Trigonal LuY from first principles

This crystal was modelled from LuY (P-6m2; itself made from Lu by substitution) by relaxing it anew from the CuPt type structure.

The geometry is from PBEsol (VASP, 500 eV cutoff) under symmetry constraints. Values from the machine-learned potential SevenNet-l3i5 and PBE (GPAW) follow a separate relaxation.

Computing times, on virtual CPUs of a shared server
Method | k-points | One run
PBEsol (VASP) | 12×12×12 | not given
PBE (GPAW) | 12×12×12 | 3 min on 4 CPUs
SCAN (GPAW) | 12×12×12 | 8.1 min on 4 CPUs
SevenNet-l3i5 | n/a | under 1 s on 1 CPU
One run is the wall time to compute the 2-atom cell from scratch, at fixed geometry with those k-points, plus any analysis of its bands, orbitals and charges, which differs between methods.

The density of states is a broadened average over interpolated bands, and can be 20% or more from the value at the Fermi level itself. The Fermi velocity is from interpolated bands, which at times puts it 10 to 20% too low.

data_LuY
_symmetry_space_group_name_H-M 'R-3m'
_symmetry_Int_Tables_number 166
_cell_length_a 3.449
_cell_length_b 3.449
_cell_length_c 16.862
_cell_angle_alpha 90
_cell_angle_beta 90
_cell_angle_gamma 120
loop_
_atom_site_label
_atom_site_fract_x
_atom_site_fract_y
_atom_site_fract_z
Y1 0 0 0
Lu1 0 0 0.5

At 0 K, SevenNet-l3i5 finds no imaginary vibration in a supercell of 64 atoms. In PBEsol another structure, of space group P-6m2, lies 23 meV/atom lower.

Formation energy (eV/atom): PBEsol gives 0.038, SevenNet-l3i5 gives 0.024, PBE gives 0.045
Volume per atom (Å³): PBEsol gives 28.94, SevenNet-l3i5 gives 30.79, PBE gives 30.67
Bulk modulus (GPa): SevenNet-l3i5 gives 42
Density of states at E_F (states/eV per atom): PBEsol gives 1.40, PBE gives 1.58
Mean Fermi velocity (10⁵ m/s): PBEsol gives 3.4, PBE gives 3.0

It has no band gap in PBEsol, and the states at the Fermi level are mainly Y d and Lu d.